Relaxed structures: K3TaNb2O9

The amount of N in K3TaNb2O9 was varied, by putting it in place of one O atom (site 6 of 6) in cells of 30 and 15 atoms. In each cell the atoms and the lattice relaxed.

K3TaNb2O9 (Cm), relaxed in r2SCAN (VASP):
{"group": "Cm", "cell": {"a": 5.689, "b": 5.677, "c": 11.995, "beta": 90.1}, "sites": [["K", "2a", 0.4832, 0.5, 0.0057], ["K", "2a", 0.4841, 0.5, 0.339], ["K", "2a", 0.4869, 0.5, 0.6725], ["Nb", "2a", 0.4995, 0, 0.8363], ["Nb", "2a", 0.5, 0, 0.5032], ["O", "2a", 0.4706, 0, 0.6758], ["O", "2a", 0.4716, 0, 0.0091], ["O", "2a", 0.4718, 0, 0.3425], ["O", "4b", 0.2197, 0.2517, 0.8419], ["O", "4b", 0.2201, 0.2517, 0.5088], ["O", "4b", 0.2236, 0.2509, 0.1756], ["Ta", "2a", 0.486, 0, 0.17]]}

N substituting for O (site 6 of 6) in K3TaNb2O9 (Cm), 5.56% N, spin-polarized, relaxed in r2SCAN (VASP):
30
Lattice="0 5.6859 0 0.0028 0 -5.6798 -12.0986 -2.8429 2.8582" pbc="T T T"
O -2.087 1.429 -4.399
O -2.087 4.257 -4.399
O -8.123 0 -2.989
O -4.125 0 -2.999
N -0.064 0 -2.978
Ta -2.186 0 -2.915
K -8.153 2.843 -2.901
K -4.149 2.843 -2.929
K -0.109 2.843 -2.93
Nb -10.218 0 -2.829
Nb -6.194 0 -2.835
O -10.137 -1.409 -1.576
O -6.112 -1.413 -1.582
O -10.137 1.409 -1.576
O -6.112 1.413 -1.582
O -2.094 1.423 -1.567
O -2.094 4.263 -1.567
O -8.084 2.843 -0.159
O -0.053 2.843 -0.155
K -8.154 0 -0.068
K -4.151 0 -0.088
K -0.108 0 -0.098
O -4.077 2.843 -0.147
Ta -2.158 2.843 -0.076
Nb -10.175 2.843 0.013
Nb -6.179 2.843 0.005
O -10.135 -1.416 1.254
O -6.114 -1.431 1.257
O -10.135 1.416 1.254
O -6.114 1.431 1.257

N substituting for O (site 6 of 6) in K3TaNb2O9 (Cm), 5.56% N, spin-polarized, relaxed in PBEsol (VASP):
30
Lattice="0 5.6592 0 0.0003 0 -5.664 -12.0426 -2.8296 2.845" pbc="T T T"
O -2.078 1.417 -4.382
O -2.078 4.242 -4.382
O -8.102 0 -2.976
O -4.115 0 -2.988
N -0.072 0 -2.976
Ta -2.147 0 -2.932
K -8.119 2.83 -2.904
K -4.132 2.83 -2.93
K -0.096 2.83 -2.931
Nb -10.147 0 -2.849
Nb -6.141 0 -2.843
O -10.098 -1.412 -1.565
O -6.087 -1.411 -1.574
O -10.098 1.412 -1.565
O -6.087 1.411 -1.574
O -2.081 1.413 -1.55
O -2.081 4.246 -1.55
O -8.054 2.83 -0.162
K -8.119 0 -0.072
K -4.133 0 -0.095
K -0.095 0 -0.102
O -4.061 2.83 -0.146
Ta -2.137 2.83 -0.1
O -0.056 2.83 -0.148
Nb -10.166 2.83 -0.018
Nb -6.165 2.83 -0.01
O -10.095 -1.412 1.27
O -6.09 -1.417 1.26
O -10.095 1.412 1.27
O -6.09 1.417 1.26

N substituting for O (site 6 of 6) in K3TaNb2O9 (Cm), 11.1% N, spin-polarized, relaxed in r2SCAN (VASP):
15
Lattice="0.0002 -2.8338 2.8343 0.0002 2.8338 2.8343 -12.2231 0 0.0111" pbc="T T T"
O -8.159 0 2.697
O -4.13 0 2.69
Ta -2.216 0 2.728
N -0.05 0 2.7
Nb -10.326 0 2.768
Nb -6.267 0 2.826
O -10.253 -1.417 4.121
O -6.161 -1.413 4.093
O -2.102 -1.415 4.116
O -10.253 1.417 4.121
O -6.161 1.413 4.093
O -2.102 1.415 4.116
K -8.242 0 5.59
K -4.214 0 5.569
K -0.111 0 5.553

N substituting for O (site 6 of 6) in K3TaNb2O9 (Cm), 11.1% N, spin-polarized, relaxed in PBEsol (VASP):
15
Lattice="0.001 -2.8276 2.8295 0.001 2.8276 2.8295 -12.1342 0 0.0077" pbc="T T T"
O -8.114 0 2.683
O -4.115 0 2.68
Ta -2.178 0 2.723
N -0.058 0 2.691
Nb -10.241 0 2.762
Nb -6.207 0 2.814
O -10.179 -1.415 4.112
O -6.122 -1.412 4.09
O -2.088 -1.412 4.111
O -10.179 1.415 4.112
O -6.122 1.412 4.09
O -2.088 1.412 4.111
K -0.098 0 5.545
K -8.174 0 5.578
K -4.181 0 5.56
